Relaxed structures: Nb5V

Films of Nb5V with (010) faces were cut to different thicknesses. Each has the bulk's composition, and bare surfaces. Indices refer to the conventional cell of the ordered crystal (C2/m). On the cubic axes of the simpler crystal in which V and Nb aren't told apart, (010) is of the type {110}. The in-plane lattice was held at the bulk's, and all atoms relaxed.

The (010) surface of Nb5V (C2/m), 6.8 Å film, relaxed in PBEsol:
6
Lattice="3.2332 0.0013 0 -0.0064 4.5912 0 0 0 17.4672" pbc="T T F"
Nb 1.613 2.296 6.516
Nb 0 0 6.61
V 1.617 0.001 8.734
Nb -0.003 2.296 8.734
Nb 0 0 10.857
Nb 1.613 2.296 10.951

The (010) surface of Nb5V (C2/m), 13.6 Å film, relaxed in PBEsol:
12
Lattice="3.2332 0.0013 0 -0.0064 4.5912 0 0 0 24.2627" pbc="T T F"
Nb 0 0 6.64
Nb 1.613 2.296 6.558
V 1.617 0.001 8.708
Nb -0.003 2.296 8.723
Nb 0 0 10.942
Nb 1.613 2.296 10.982
Nb 1.617 0.001 13.281
Nb -0.003 2.296 13.321
Nb 0 0 15.54
V 1.613 2.296 15.555
Nb -0.003 2.296 17.623
Nb 1.617 0.001 17.705

The (010) surface of Nb5V (C2/m), 20.4 Å film, relaxed in PBEsol:
18
Lattice="3.2332 0.0013 0 -0.0064 4.5912 0 0 0 31.0583" pbc="T T F"
Nb 0 0 6.632
Nb 1.613 2.296 6.551
V 1.617 0.001 8.701
Nb -0.003 2.296 8.72
Nb 0 0 10.941
Nb 1.613 2.296 10.982
Nb 1.617 0.001 13.3
Nb -0.003 2.296 13.337
Nb 0 0 15.529
V 1.613 2.296 15.529
Nb -0.003 2.296 17.721
Nb 1.617 0.001 17.759
Nb 0 0 20.117
Nb 1.613 2.296 20.077
Nb -0.003 2.296 22.338
V 1.617 0.001 22.357
Nb 0 0 24.426
Nb 1.613 2.296 24.507
